Crystal record: Mo3IrCuAl3 (P3m1)

The starting structure is that of IrAl3 (P6_3/mmc), with 1/2 of the Al replaced by Mo and 1/2 of the Ir replaced by Cu in one ordered arrangement.

Structure relaxed by PBEsol in the program VASP. Also run on that structure: r2SCAN (VASP). Relaxed separately: the machine-learned potential PET-MAD-S 1.6.

Computing times, on virtual CPUs of a shared server
Method | k-points | One run
PBEsol (VASP) | 11×11×5 | 4.6 min on 1 CPU
r2SCAN (VASP) | 11×11×5 | 6.5 min on 4 CPUs
PET-MAD-S 1.6 | n/a | under 1 s on 1 CPU
One run is the wall time to compute the 8-atom cell from scratch, at fixed geometry with those k-points, plus any analysis of its bands, orbitals and charges, which differs between methods.

The density of states is a broadened average over interpolated bands, and can be 20% or more from the value at the Fermi level itself.

data_Mo3IrCuAl3
_symmetry_space_group_name_H-M 'P3m1'
_symmetry_Int_Tables_number 156
_cell_length_a 4.245
_cell_length_b 4.245
_cell_length_c 7.914
_cell_angle_alpha 90
_cell_angle_beta 90
_cell_angle_gamma 120
loop_
_atom_site_label
_atom_site_fract_x
_atom_site_fract_y
_atom_site_fract_z
Al1 0 0 0.8129
Al2 0 0 0.1754
Al3 0.3333 0.6667 0.3977
Cu1 0.6667 0.3333 0.2804
Mo1 0.6667 0.3333 0.9496
Mo2 0.6667 0.3333 0.6113
Mo3 0.3333 0.6667 0.0602
Ir1 0.3333 0.6667 0.7125

At 0 K, PET-MAD-S 1.6 finds no imaginary vibration in a supercell of 32 atoms.

Property | PBEsol | PET-MAD-S 1.6 | r2SCAN
Formation energy (eV/atom) | −0.088 | −0.164 | n/a
Volume per atom (Å³) | 15.44 | 15.61 | n/a
Bulk modulus (GPa) | n/a | 164 | n/a
Density of states at E_F (states/eV per atom) | 0.54 | n/a | 0.47

It has no band gap in PBEsol, and the states at the Fermi level are mainly Mo d.